Relaxed structures: Sc5SbTe5

One point defect at a time was put into Sc5SbTe5: Sc vacancy (site 3 of 3); Te vacancy (site 1 of 3); Te vacancy (site 2 of 3). The perfect cell has 33 atoms. Its lattice was held, and the atoms relaxed.

Sc5SbTe5 (P-1), relaxed in r2SCAN:
{"group": "P-1", "cell": {"a": 5.88, "b": 7.172, "c": 8.267, "alpha": 106.72, "beta": 90.0, "gamma": 114.2}, "sites": [["Sb", "1d", 0.5, 0, 0], ["Sc", "1a", 0, 0, 0], ["Sc", "2i", 0.3377, 0.6758, 0.1695], ["Sc", "2i", 0.338, 0.6758, 0.6687], ["Te", "1f", 0.5, 0, 0.5], ["Te", "2i", 0.1667, 0.3336, 0.3352], ["Te", "2i", 0.1678, 0.3353, 0.8325]]}

Sc5SbTe5 (P-1), relaxed in PBEsol:
{"group": "P-1", "cell": {"a": 5.795, "b": 7.051, "c": 8.128, "alpha": 73.31, "beta": 90.0, "gamma": 65.73}, "sites": [["Sb", "1d", 0.5, 0, 0], ["Sc", "1a", 0, 0, 0], ["Sc", "2i", 0.3344, 0.3314, 0.1674], ["Sc", "2i", 0.3365, 0.3266, 0.6681], ["Te", "1f", 0.5, 0, 0.5], ["Te", "2i", 0.1633, 0.6738, 0.338], ["Te", "2i", 0.1642, 0.6715, 0.8262]]}

A neutral Sc vacancy (site 3 of 3) in Sc5SbTe5 (P-1), 33-atom cell, relaxed in r2SCAN:
32
Lattice="3.9304 -2.9399 7.8468 -2.6112 5.8799 7.8439 -6.5416 -8.8198 -0.003" pbc="T T T"
Sc -2.569 -2.945 1.327
Te -5.225 -8.821 2.607
Sc -5.278 -5.926 2.61
Te -1.31 -2.944 3.921
Te -3.937 -5.883 5.213
Sc -3.88 -2.98 5.229
Te -3.928 0 5.223
Sc -6.553 -5.916 6.502
Te 0.014 -5.872 6.54
Sc -0.009 -2.899 6.501
Te -6.507 -2.948 6.551
Te 0.023 0.001 6.558
Sc -2.607 -11.725 7.846
Sb -2.633 -8.817 7.808
Sc -2.636 -5.911 7.809
Sb -2.607 -2.951 7.842
Sc -2.576 -0.004 7.836
Sb -2.595 2.949 7.856
Te -5.246 0.004 9.121
Te -5.238 -5.88 9.16
Sc -5.181 -2.935 9.23
Te 1.292 -2.945 9.164
Sc 1.375 -0.001 9.155
Te -1.302 -5.895 10.456
Sc -1.391 -2.936 10.481
Te -1.29 0.016 10.479
Sc -1.336 2.981 10.49
Te -3.906 -2.939 11.756
Te 2.62 0.003 11.769
Sc 0.058 0.041 13.099
Te -0.001 2.944 13.075
Sc -2.698 -2.944 14.317

A neutral Sc vacancy (site 3 of 3) in Sc5SbTe5 (P-1), 33-atom cell, relaxed in PBEsol:
32
Lattice="3.8625 -2.8977 7.7159 -2.5651 5.7954 7.7125 -6.4276 -8.6931 -0.0034" pbc="T T T"
Sc -6.422 -8.664 0.021
Sc -2.562 -2.899 1.292
Sc -5.182 -5.834 2.532
Te -5.159 -8.691 2.621
Te -1.288 -2.91 3.856
Te -3.835 -5.833 5.094
Sc -3.823 -2.948 5.136
Te -3.803 0 5.112
Sc -6.412 -5.828 6.409
Te -0.006 -5.785 6.383
Te -6.42 -2.908 6.402
Sc 0.018 -2.862 6.415
Te 0.047 0 6.388
Sb -2.612 -8.693 7.615
Sc -2.59 -5.823 7.674
Sb -2.563 -2.908 7.71
Sc -2.516 -0.003 7.695
Sb -2.551 2.906 7.729
Te -5.119 0.006 9.01
Sc 1.322 -0.002 8.995
Te -5.121 -5.796 9.052
Sc -5.118 -2.893 9.061
Te 1.286 -2.902 9.068
Te -1.337 -5.811 10.299
Sc -1.37 -2.896 10.318
Te -1.318 0.015 10.324
Sc -1.3 2.935 10.32
Te -3.848 -8.683 11.567
Te -3.876 -2.897 11.584
Sc 0.055 0.051 12.873
Te 0.046 2.938 12.851
Sc -2.604 -2.901 14.094

A neutral Te vacancy (site 1 of 3) in Sc5SbTe5 (P-1), 33-atom cell, relaxed in r2SCAN:
{"group": "P-1", "cell": {"a": 9.255, "b": 10.145, "c": 10.981, "alpha": 108.2, "beta": 90.11, "gamma": 111.23}, "sites": [["Sb", "1b", 0, 0, 0.5], ["Sb", "2i", 0.3369, 0.3304, 0.1649], ["Sc", "1e", 0.5, 0.5, 0], ["Sc", "2i", 0.0657, 0.3939, 0.1162], ["Sc", "2i", 0.1028, 0.2736, 0.7201], ["Sc", "2i", 0.1652, 0.1607, 0.328], ["Sc", "2i", 0.195, 0.0685, 0.9429], ["Sc", "2i", 0.2724, 0.9409, 0.5493], ["Sc", "2i", 0.3817, 0.6939, 0.7567], ["Sc", "2i", 0.4395, 0.6079, 0.3836], ["Te", "2i", 0.0794, 0.8827, 0.1081], ["Te", "2i", 0.1197, 0.7849, 0.7291], ["Te", "2i", 0.1672, 0.6655, 0.3343], ["Te", "2i", 0.2231, 0.5591, 0.9433], ["Te", "2i", 0.271, 0.4334, 0.5467], ["Te", "2i", 0.3863, 0.2178, 0.7782], ["Te", "2i", 0.4479, 0.1107, 0.3859]]}

A neutral Te vacancy (site 1 of 3) in Sc5SbTe5 (P-1), 33-atom cell, relaxed in PBEsol:
{"group": "P-1", "cell": {"a": 9.102, "b": 9.982, "c": 10.811, "alpha": 108.32, "beta": 90.2, "gamma": 111.17}, "sites": [["Sb", "1b", 0, 0, 0.5], ["Sb", "2i", 0.3366, 0.3294, 0.164], ["Sc", "1e", 0.5, 0.5, 0], ["Sc", "2i", 0.0638, 0.3923, 0.1148], ["Sc", "2i", 0.1053, 0.2743, 0.7235], ["Sc", "2i", 0.1646, 0.1603, 0.3272], ["Sc", "2i", 0.1884, 0.0647, 0.939], ["Sc", "2i", 0.2734, 0.9417, 0.5506], ["Sc", "2i", 0.3808, 0.6954, 0.7574], ["Sc", "2i", 0.4443, 0.6093, 0.3862], ["Te", "2i", 0.0877, 0.8818, 0.109], ["Te", "2i", 0.1151, 0.778, 0.7231], ["Te", "2i", 0.1687, 0.6659, 0.3333], ["Te", "2i", 0.225, 0.5632, 0.9469], ["Te", "2i", 0.2643, 0.4341, 0.5457], ["Te", "2i", 0.3907, 0.2169, 0.7794], ["Te", "2i", 0.4457, 0.107, 0.383]]}

A neutral Te vacancy (site 2 of 3) in Sc5SbTe5 (P-1), 33-atom cell, relaxed in r2SCAN:
32
Lattice="3.9304 -2.9399 7.8468 -2.6112 5.8799 7.8439 -6.5416 -8.8198 -0.003" pbc="T T T"
Sc -2.559 -2.952 1.329
Sc -5.265 -5.815 2.594
Te -1.281 -2.87 3.915
Te -1.276 2.869 3.911
Te -3.918 -5.904 5.19
Sc -3.854 -2.946 5.242
Te -3.92 0.001 5.213
Sc -3.838 -8.817 5.291
Sc -6.58 -5.884 6.516
Te 0.024 -5.877 6.529
Sc -0.064 -2.938 6.529
Te 0.028 0 6.515
Te -6.521 -2.944 6.554
Sc -2.617 -5.882 7.834
Sc -2.623 0.008 7.832
Sb -2.599 -8.84 7.859
Sb -2.644 -2.94 7.865
Sb -2.597 2.964 7.858
Te -5.244 -5.866 9.164
Sc -5.212 -2.939 9.193
Te 1.314 -2.94 9.162
Te -5.247 -0.013 9.157
Sc 1.368 0.011 9.18
Sc -1.349 -2.94 10.448
Sc -1.34 2.875 10.445
Te -1.304 -5.882 10.474
Te -1.303 0.002 10.471
Te -3.932 -2.942 11.761
Te 0 2.961 13.039
Sc 0.081 0.004 13.088
Sc -2.657 -2.939 14.349
Sc 1.285 2.937 15.617

A neutral Te vacancy (site 2 of 3) in Sc5SbTe5 (P-1), 33-atom cell, relaxed in PBEsol:
32
Lattice="3.8625 -2.8977 7.7159 -2.5651 5.7954 7.7125 -6.4276 -8.6931 -0.0034" pbc="T T T"
Sc -2.551 -2.91 1.289
Sc -5.18 -5.742 2.55
Te -1.263 2.843 3.85
Te -1.265 -2.843 3.854
Te -3.799 -5.816 5.079
Sc -3.805 -2.904 5.147
Te -3.793 -0.001 5.102
Sc -3.803 -8.691 5.185
Sc -6.422 -5.798 6.423
Te -0.005 -5.793 6.373
Te -6.433 -2.901 6.39
Sc -0.02 -2.895 6.435
Te -0.006 0 6.358
Sb -2.561 -8.708 7.713
Sc -2.573 -5.796 7.702
Sb -2.592 -2.896 7.73
Sc -2.577 0.008 7.703
Sb -2.55 2.919 7.727
Sc -5.138 -2.898 9.01
Sc 1.307 0.01 9.01
Te -5.127 -5.782 9.061
Te 1.317 -2.899 9.064
Te -5.133 -0.013 9.05
Te -1.333 -5.8 10.315
Sc -1.313 -2.897 10.28
Te -1.332 0.007 10.318
Sc -1.313 2.846 10.285
Te -3.866 -2.899 11.564
Te 0.059 2.913 12.818
Sc 0.061 -0.001 12.87
Sc -2.569 -2.899 14.122
Sc 1.272 2.897 15.39
